V2Co3Cu (Amm2)

This crystal was built from VNi2 (Immm) by replacing 75% of the Ni by Co in an ordered pattern, then replacing Ni by Cu.

How was it computed?
PBEsol: plane-wave DFT (VASP), gave the structure
PET-OMat-S: machine-learned potential, relaxed for itself
SOGGA11: plane-wave DFT (VASP), relaxed for itself

Computing times, on virtual CPUs of a shared AMD EPYC server
Method | k-points | One run
PBEsol (VASP) | 10×9×10 | 3.2 min on 4 CPUs
SOGGA11 (VASP) | 10×9×10 | 3.9 min on 8 CPUs
PET-OMat-S | n/a | under 1 s on 1 CPU
One run is the wall time to compute the 6-atom cell from scratch, at fixed geometry with those k-points, plus any analysis of its bands, orbitals and charges, which differs between methods.

The cell's proportions changed by 38% as it relaxed. SOGGA11 is a GGA of the Minnesota family, which keeps the gradient expansion to second order and was otherwise fitted to molecules. The density of states is a broadened average over interpolated bands, and can be 20% or more from the value at the Fermi level itself. Bulk V2Co3Cu was computed with parallel spins. At its relaxed geometry under PBEsol, one antiparallel start ends about 25 meV per magnetic atom higher, and no other order was tried.

Where are the atoms?
The crystal is orthorhombic, Amm2 (No. 38), with a = 4.133 Å, b = 4.125 Å, c = 7.880 Å. Its sites are V 2a (0, 0, 0.998), 2b (1/2, 0, 0.509); Co 2b (1/2, 0, 0.168), 2a (0, 0, 0.651), 2b (1/2, 0, 0.850); Cu 2a (0, 0, 0.325).

What does the calculation predict?
Property | PBEsol | PET-OMat-S | SOGGA11
Formation energy (eV/atom) | −0.058 | −0.043 | −0.059
Spin moment per atom (μB) | 0.18 | n/a | 0.19
Volume per atom (Å³) | 11.20 | 11.66 | 12.36
Bulk modulus (GPa) | n/a | 194 | n/a
Density of states at E_F (states/eV per atom) | 0.78 | n/a | 0.89

It has no band gap in PBEsol, and the states at the Fermi level are mainly Co d and V d.

What is known of its stability?
At 0 K, PET-OMat-S finds a vibration that is very soft or unstable.